Relaxed structures: HfGeO4

In HfGeO4, one Ge atom in 8 was replaced by Li, P or Co. All runs used one cell of 48 atoms, in which the atoms and the lattice relaxed.

Li substituting for Ge in HfGeO4 (I41/a), 1 in 8, spin-polarized, relaxed in r2SCAN:
{"group": "I-4", "cell": {"a": 6.899, "c": 20.989}, "sites": [["Ge", "2a", 0, 0, 0], ["Ge", "2b", 0, 0, 0.5], ["Ge", "2c", 0, 0.5, 0.25], ["Ge", "8g", 0.2404, 0.753, 0.6235], ["Hf", "4e", 0, 0, 0.2504], ["Hf", "4f", 0, 0.5, 0.0001], ["Hf", "8g", 0.2446, 0.2478, 0.1253], ["Li", "2d", 0, 0.5, 0.75], ["O", "8g", 0.0246, 0.8005, 0.6652], ["O", "8g", 0.0288, 0.2982, 0.4166], ["O", "8g", 0.0292, 0.2999, 0.9159], ["O", "8g", 0.0454, 0.7969, 0.1664], ["O", "8g", 0.0457, 0.2202, 0.5411], ["O", "8g", 0.0478, 0.2194, 0.0409], ["O", "8g", 0.0527, 0.7175, 0.2914], ["O", "8g", 0.0631, 0.7362, 0.7922]]}

Li substituting for Ge in HfGeO4 (I41/a), 1 in 8, spin-polarized, relaxed in PBEsol:
{"group": "I-4", "cell": {"a": 6.898, "c": 20.916}, "sites": [["Ge", "2a", 0, 0, 0], ["Ge", "2b", 0, 0, 0.5], ["Ge", "2c", 0, 0.5, 0.25], ["Ge", "8g", 0.2394, 0.7531, 0.6234], ["Hf", "4e", 0, 0, 0.2489], ["Hf", "4f", 0, 0.5, 0.0004], ["Hf", "8g", 0.2451, 0.2468, 0.1256], ["Li", "2d", 0, 0.5, 0.75], ["O", "8g", 0.0239, 0.8001, 0.6663], ["O", "8g", 0.0274, 0.2969, 0.4172], ["O", "8g", 0.0284, 0.299, 0.9168], ["O", "8g", 0.0434, 0.7919, 0.1663], ["O", "8g", 0.0438, 0.2214, 0.5419], ["O", "8g", 0.0477, 0.2206, 0.0413], ["O", "8g", 0.0526, 0.7195, 0.2915], ["O", "8g", 0.0582, 0.7393, 0.7943]]}

Li substituting for Ge in HfGeO4 (I41/a), 1 in 8, spin-polarized, relaxed in r2SCAN+rVV10:
{"group": "I-4", "cell": {"a": 6.884, "c": 20.92}, "sites": [["Ge", "2a", 0, 0, 0], ["Ge", "2b", 0, 0, 0.5], ["Ge", "2c", 0, 0.5, 0.25], ["Ge", "8g", 0.2406, 0.7531, 0.6236], ["Hf", "4e", 0, 0, 0.2504], ["Hf", "4f", 0, 0.5, 0.0001], ["Hf", "8g", 0.2447, 0.2477, 0.1253], ["Li", "2d", 0, 0.5, 0.75], ["O", "8g", 0.0247, 0.8005, 0.6654], ["O", "8g", 0.0288, 0.2981, 0.4167], ["O", "8g", 0.0292, 0.2996, 0.916], ["O", "8g", 0.045, 0.7969, 0.1666], ["O", "8g", 0.0457, 0.2203, 0.5413], ["O", "8g", 0.0476, 0.2195, 0.041], ["O", "8g", 0.0524, 0.7176, 0.2915], ["O", "8g", 0.0625, 0.7353, 0.7922]]}

P substituting for Ge in HfGeO4 (I41/a), 1 in 8, relaxed in r2SCAN:
{"group": "I-4", "cell": {"a": 6.871, "c": 21.025}, "sites": [["Ge", "2a", 0, 0, 0], ["Ge", "2b", 0, 0, 0.5], ["Ge", "2c", 0, 0.5, 0.25], ["Ge", "8g", 0.2432, 0.7522, 0.1249], ["Hf", "4e", 0, 0, 0.2538], ["Hf", "4f", 0, 0.5, 0.5003], ["Hf", "8g", 0.2452, 0.2456, 0.6247], ["O", "8g", 0.0246, 0.8041, 0.1671], ["O", "8g", 0.0278, 0.2978, 0.9152], ["O", "8g", 0.0297, 0.3011, 0.4159], ["O", "8g", 0.0352, 0.6923, 0.788], ["O", "8g", 0.0354, 0.8036, 0.6648], ["O", "8g", 0.0466, 0.2207, 0.041], ["O", "8g", 0.0483, 0.2198, 0.5408], ["O", "8g", 0.0612, 0.727, 0.2914], ["P", "2d", 0, 0.5, 0.75]]}

P substituting for Ge in HfGeO4 (I41/a), 1 in 8, relaxed in r2SCAN+rVV10:
{"group": "I-4", "cell": {"a": 6.857, "c": 20.949}, "sites": [["Ge", "2a", 0, 0, 0], ["Ge", "2b", 0, 0, 0.5], ["Ge", "2c", 0, 0.5, 0.25], ["Ge", "8g", 0.2434, 0.752, 0.1249], ["Hf", "4e", 0, 0, 0.2536], ["Hf", "4f", 0, 0.5, 0.5003], ["Hf", "8g", 0.2453, 0.246, 0.6247], ["O", "8g", 0.0246, 0.8043, 0.1673], ["O", "8g", 0.0279, 0.2978, 0.9154], ["O", "8g", 0.0295, 0.3009, 0.416], ["O", "8g", 0.0351, 0.8036, 0.6651], ["O", "8g", 0.0353, 0.6926, 0.7882], ["O", "8g", 0.0466, 0.2207, 0.0412], ["O", "8g", 0.0482, 0.22, 0.541], ["O", "8g", 0.0605, 0.7263, 0.2915], ["P", "2d", 0, 0.5, 0.75]]}

Co substituting for Ge in HfGeO4 (I41/a), 1 in 8, spin-polarized, relaxed in r2SCAN:
{"group": "I-4", "cell": {"a": 6.878, "c": 21.018}, "sites": [["Co", "2d", 0, 0.5, 0.75], ["Ge", "2a", 0, 0, 0], ["Ge", "2b", 0, 0, 0.5], ["Ge", "2c", 0, 0.5, 0.25], ["Ge", "8g", 0.248, 0.7508, 0.6247], ["Hf", "4e", 0, 0, 0.25], ["Hf", "4f", 0, 0.5, 0.5002], ["Hf", "8g", 0.2484, 0.2502, 0.125], ["O", "8g", 0.0288, 0.7984, 0.6658], ["O", "8g", 0.0292, 0.2983, 0.9156], ["O", "8g", 0.0296, 0.2981, 0.4162], ["O", "8g", 0.0329, 0.797, 0.1659], ["O", "8g", 0.0472, 0.2202, 0.541], ["O", "8g", 0.0481, 0.2203, 0.0407], ["O", "8g", 0.049, 0.7199, 0.2909], ["O", "8g", 0.0533, 0.7253, 0.7911]]}

Co substituting for Ge in HfGeO4 (I41/a), 1 in 8, spin-polarized, relaxed in PBEsol:
{"group": "I-4", "cell": {"a": 6.876, "c": 20.937}, "sites": [["Co", "2d", 0, 0.5, 0.75], ["Ge", "2a", 0, 0, 0], ["Ge", "2b", 0, 0, 0.5], ["Ge", "2c", 0, 0.5, 0.25], ["Ge", "8g", 0.2476, 0.7512, 0.6246], ["Hf", "4e", 0, 0, 0.2499], ["Hf", "4f", 0, 0.5, 0.5002], ["Hf", "8g", 0.2484, 0.25, 0.1251], ["O", "8g", 0.0276, 0.7985, 0.6662], ["O", "8g", 0.0281, 0.2976, 0.9161], ["O", "8g", 0.0281, 0.2975, 0.4168], ["O", "8g", 0.0323, 0.7962, 0.1665], ["O", "8g", 0.0462, 0.2214, 0.5416], ["O", "8g", 0.0474, 0.2214, 0.0413], ["O", "8g", 0.0487, 0.721, 0.2915], ["O", "8g", 0.0534, 0.7261, 0.7914]]}

Co substituting for Ge in HfGeO4 (I41/a), 1 in 8, spin-polarized, relaxed in r2SCAN+rVV10:
{"group": "I-4", "cell": {"a": 6.865, "c": 20.942}, "sites": [["Co", "2d", 0, 0.5, 0.75], ["Ge", "2a", 0, 0, 0], ["Ge", "2b", 0, 0, 0.5], ["Ge", "2c", 0, 0.5, 0.25], ["Ge", "8g", 0.2479, 0.7509, 0.6247], ["Hf", "4e", 0, 0, 0.25], ["Hf", "4f", 0, 0.5, 0.5002], ["Hf", "8g", 0.2484, 0.2503, 0.125], ["O", "8g", 0.0288, 0.7982, 0.666], ["O", "8g", 0.0292, 0.2982, 0.9158], ["O", "8g", 0.0296, 0.2979, 0.4164], ["O", "8g", 0.0329, 0.7969, 0.1661], ["O", "8g", 0.0471, 0.2202, 0.5412], ["O", "8g", 0.048, 0.2203, 0.0409], ["O", "8g", 0.0489, 0.7199, 0.2911], ["O", "8g", 0.0532, 0.7252, 0.7912]]}
